Computed properties of CaPdZnGa2 (I-4m2)

CaPdZnGa2 was derived from CaPdCuGa2 (I-4m2) by replacing Cu by Zn.

Our DFT code relaxed the cell in r2SCAN, with our DFT code's soft PAW datasets, plane waves to 500 eV, Gaussian smearing of 0.1 eV. A copy was also relaxed with PBEsol (our DFT code).

Computing times, on virtual CPUs of a shared AMD EPYC server
Method | k-points | One run
r2SCAN (our DFT code) | 10×10×10 | 71 s on 1 CPU
PBEsol (our DFT code) | 10×10×10 | 38 s on 1 CPU
SCAN (VASP) | 10×10×10 | not given
r2SCAN-L (VASP) | 10×10×10 | not given
HSE06 (our DFT code) | 8×8×8 | 60 s on 6 CPUs
PBEsol+DMFT (w2dynamics) | 10×10×10 | not given
One run is the wall time to compute the 5-atom cell from scratch, at fixed geometry with those k-points, plus any analysis of its bands, orbitals and charges, which differs between methods. DMFT's k-points and times are for primitive cells, which can have fewer atoms, and one run covers its bands and all the iterations of its loop.

The plasma energy is the unscreened one, from the bands' slopes on the Fermi surface, which was sampled on a fine grid of its own, and not on the k-mesh. It is not the plasmon's energy, which is shifted by transitions between bands. Among metals that have been measured, Drude fits to optical data mostly come within 10% of such values for simple and noble metals. They are up to about 40% lower for transition metals and their compounds, and lower still for strongly correlated ones. The mean over directions is a root mean square. The resistivity is only the part that phonons cause in a perfect, ordered crystal, by the Boltzmann equation with harmonic phonons and no thermal expansion. In tests, half of 74 compounds measured 1.1 to 2 times r2SCAN's value, or 1.2 to 2.1 times PBEsol's, in part from their defects. A quarter measured more, carbides often several times as much, and a few about a third less than was computed. The mean over directions is the inverse of the mean conductivity, and is near a polycrystal's value.

data_CaPdZnGa2
_symmetry_space_group_name_H-M 'I-4m2'
_symmetry_Int_Tables_number 119
_cell_length_a 4.234
_cell_length_b 4.234
_cell_length_c 10.501
_cell_angle_alpha 90
_cell_angle_beta 90
_cell_angle_gamma 90
loop_
_atom_site_label
_atom_site_fract_x
_atom_site_fract_y
_atom_site_fract_z
Ca1 0 0 0
Zn1 0.5 0 0.25
Ga1 0 0 0.3799
Pd1 0 0.5 0.25

Formation energy (eV/atom): r2SCAN gives −0.561, PBEsol gives −0.528
Volume per atom (Å³): r2SCAN gives 18.83, PBEsol gives 18.42
Resistivity from phonons at 300 K (mean over directions), in μΩ cm: r2SCAN gives 18.7, PBEsol gives 18.3
Drude plasma energy (mean over directions), in eV: r2SCAN gives 6.25, PBEsol gives 6.28

It has no band gap in r2SCAN. It has none in HSE06 either. Dynamical mean-field theory (PBEsol+DMFT in w2dynamics; U = 5.1 eV and J = 0.7 eV on Pd d) describes the paramagnet at 600 K. Such results depend on U and J. The paramagnet is a Fermi liquid. It has a mass enhancement of 1.0 and no large unscreened d moment.

At 0 K, r2SCAN finds no imaginary vibration in a supercell of 135 atoms, though the machine-learned potential PET-OMat-S finds a vibration that is very soft or unstable.